Relaxed structures: MgCuP

Shear strain was applied to MgCuP between [100] and [001]. The strain is the decrease of the right angle between them, in hundredths of a radian. Indices refer to the conventional cell of the ordered crystal (Pnma). Only the atoms relaxed in the strained cells.

MgCuP (Pnma), relaxed in LDA (SIESTA):
{"group": "Pnma", "cell": {"a": 6.424, "b": 3.804, "c": 6.961}, "sites": [["Cu", "4c", 0.129, 0.25, 0.9394], ["Mg", "4c", 0.0266, 0.25, 0.319], ["P", "4c", 0.2437, 0.75, 0.1206]]}

MgCuP (Pnma), +1.5% shear strain between [100] and [001], relaxed in r2SCAN (VASP):
{"group": "P2_1/m", "cell": {"a": 6.489, "b": 3.82, "c": 7.082, "beta": 90.86}, "sites": [["Cu", "2e", 0.1247, 0.75, 0.0611], ["Cu", "2e", 0.374, 0.25, 0.5613], ["Mg", "2e", 0.0316, 0.75, 0.6794], ["Mg", "2e", 0.469, 0.25, 0.1808], ["P", "2e", 0.2468, 0.25, 0.878], ["P", "2e", 0.2533, 0.75, 0.3783]]}

MgCuP (Pnma), +1.5% shear strain between [100] and [001], relaxed in PBEsol (VASP):
{"group": "P2_1/m", "cell": {"a": 6.456, "b": 3.816, "c": 7.048, "beta": 90.86}, "sites": [["Cu", "2e", 0.1274, 0.75, 0.0606], ["Cu", "2e", 0.3713, 0.25, 0.5611], ["Mg", "2e", 0.0291, 0.75, 0.6788], ["Mg", "2e", 0.4715, 0.25, 0.1803], ["P", "2e", 0.244, 0.25, 0.8778], ["P", "2e", 0.256, 0.75, 0.3779]]}

MgCuP (Pnma), +1.5% shear strain between [100] and [001], relaxed in LDA (SIESTA):
{"group": "P2_1/m", "cell": {"a": 6.426, "b": 3.804, "c": 6.96, "beta": 90.86}, "sites": [["Cu", "2e", 0.1283, 0.75, 0.0604], ["Cu", "2e", 0.3701, 0.25, 0.561], ["Mg", "2e", 0.0268, 0.75, 0.6802], ["Mg", "2e", 0.4738, 0.25, 0.1818], ["P", "2e", 0.2436, 0.25, 0.8795], ["P", "2e", 0.2564, 0.75, 0.3795]]}

MgCuP (Pnma), +3% shear strain between [100] and [001], relaxed in r2SCAN (VASP):
{"group": "P2_1/m", "cell": {"a": 6.489, "b": 3.82, "c": 7.083, "beta": 91.72}, "sites": [["Cu", "2e", 0.1242, 0.75, 0.0611], ["Cu", "2e", 0.3732, 0.25, 0.5615], ["Mg", "2e", 0.0318, 0.75, 0.6789], ["Mg", "2e", 0.4695, 0.25, 0.1815], ["P", "2e", 0.2467, 0.25, 0.878], ["P", "2e", 0.2534, 0.75, 0.3786]]}

MgCuP (Pnma), +3% shear strain between [100] and [001], relaxed in PBEsol (VASP):
{"group": "P2_1/m", "cell": {"a": 6.457, "b": 3.816, "c": 7.048, "beta": 91.72}, "sites": [["Cu", "2e", 0.1269, 0.75, 0.0604], ["Cu", "2e", 0.3704, 0.25, 0.5613], ["Mg", "2e", 0.0292, 0.75, 0.6782], ["Mg", "2e", 0.4719, 0.25, 0.1812], ["P", "2e", 0.2439, 0.25, 0.8778], ["P", "2e", 0.2561, 0.75, 0.3781]]}

MgCuP (Pnma), +3% shear strain between [100] and [001], relaxed in LDA (SIESTA):
{"group": "P2_1/m", "cell": {"a": 6.427, "b": 3.804, "c": 6.96, "beta": 91.72}, "sites": [["Cu", "2e", 0.1278, 0.75, 0.0601], ["Cu", "2e", 0.3691, 0.25, 0.5613], ["Mg", "2e", 0.027, 0.75, 0.6795], ["Mg", "2e", 0.4742, 0.25, 0.1827], ["P", "2e", 0.2436, 0.25, 0.8795], ["P", "2e", 0.2566, 0.75, 0.3796]]}

MgCuP (Pnma), +4.5% shear strain between [100] and [001], relaxed in r2SCAN (VASP):
{"group": "P2_1/m", "cell": {"a": 6.49, "b": 3.82, "c": 7.084, "beta": 92.58}, "sites": [["Cu", "2e", 0.1239, 0.75, 0.061], ["Cu", "2e", 0.372, 0.25, 0.5616], ["Mg", "2e", 0.0318, 0.75, 0.6784], ["Mg", "2e", 0.4701, 0.25, 0.1824], ["P", "2e", 0.2466, 0.25, 0.8781], ["P", "2e", 0.2535, 0.75, 0.3789]]}

MgCuP (Pnma), +4.5% shear strain between [100] and [001], relaxed in PBEsol (VASP):
{"group": "P2_1/m", "cell": {"a": 6.458, "b": 3.816, "c": 7.049, "beta": 92.58}, "sites": [["Cu", "2e", 0.1265, 0.75, 0.0602], ["Cu", "2e", 0.3694, 0.25, 0.5616], ["Mg", "2e", 0.0293, 0.75, 0.6777], ["Mg", "2e", 0.4724, 0.25, 0.1821], ["P", "2e", 0.2438, 0.25, 0.8779], ["P", "2e", 0.2562, 0.75, 0.3783]]}

MgCuP (Pnma), +4.5% shear strain between [100] and [001], relaxed in LDA (SIESTA):
{"group": "P2_1/m", "cell": {"a": 6.428, "b": 3.804, "c": 6.961, "beta": 92.58}, "sites": [["Cu", "2e", 0.1273, 0.75, 0.0598], ["Cu", "2e", 0.3682, 0.25, 0.5616], ["Mg", "2e", 0.0271, 0.75, 0.6789], ["Mg", "2e", 0.4748, 0.25, 0.1836], ["P", "2e", 0.2435, 0.25, 0.8797], ["P", "2e", 0.2567, 0.75, 0.3798]]}
